Relaxed structures: Ba2ScTaO6

Biaxial strain was applied to Ba2ScTaO6 in the (010) plane. Positive strain is tensile. The atoms and the rest of the lattice relaxed, so that the only stress is the imposed one.

Ba2ScTaO6 (Pmm2), -1% biaxial strain in the (010) plane, relaxed in PBEsol (VASP):
{"group": "Pmmm", "cell": {"a": 4.043, "b": 4.05, "c": 8.326}, "sites": [["Ba", "2t", 0.5, 0.5, 0.2717], ["O", "1b", 0.5, 0, 0], ["O", "1d", 0.5, 0, 0.5], ["O", "1e", 0, 0.5, 0], ["O", "1g", 0, 0.5, 0.5], ["O", "2q", 0, 0, 0.235], ["Sc", "1c", 0, 0, 0.5], ["Ta", "1a", 0, 0, 0]]}

Ba2ScTaO6 (Pmm2), -2% biaxial strain in the (010) plane, relaxed in PBEsol (VASP):
{"group": "Pmmm", "cell": {"a": 4.002, "b": 4.009, "c": 8.381}, "sites": [["Ba", "2t", 0.5, 0.5, 0.2718], ["O", "1b", 0.5, 0, 0], ["O", "1d", 0.5, 0, 0.5], ["O", "1e", 0, 0.5, 0], ["O", "1g", 0, 0.5, 0.5], ["O", "2q", 0, 0, 0.2344], ["Sc", "1c", 0, 0, 0.5], ["Ta", "1a", 0, 0, 0]]}

Ba2ScTaO6 (Pmm2), -3% biaxial strain in the (010) plane, relaxed in PBEsol (VASP):
{"group": "Pmmm", "cell": {"a": 3.961, "b": 3.968, "c": 8.439}, "sites": [["Ba", "2t", 0.5, 0.5, 0.2719], ["O", "1b", 0.5, 0, 0], ["O", "1d", 0.5, 0, 0.5], ["O", "1e", 0, 0.5, 0], ["O", "1g", 0, 0.5, 0.5], ["O", "2q", 0, 0, 0.2337], ["Sc", "1c", 0, 0, 0.5], ["Ta", "1a", 0, 0, 0]]}

Ba2ScTaO6 (Pmm2), -3% biaxial strain in the (010) plane, other dimensions held, relaxed in PBEsol (VASP):
{"group": "Pmmm", "cell": {"a": 3.961, "b": 3.968, "c": 8.274}, "sites": [["Ba", "2t", 0.5, 0.5, 0.2715], ["O", "1b", 0.5, 0, 0], ["O", "1d", 0.5, 0, 0.5], ["O", "1e", 0, 0.5, 0], ["O", "1g", 0, 0.5, 0.5], ["O", "2q", 0, 0, 0.2361], ["Sc", "1c", 0, 0, 0.5], ["Ta", "1a", 0, 0, 0]]}
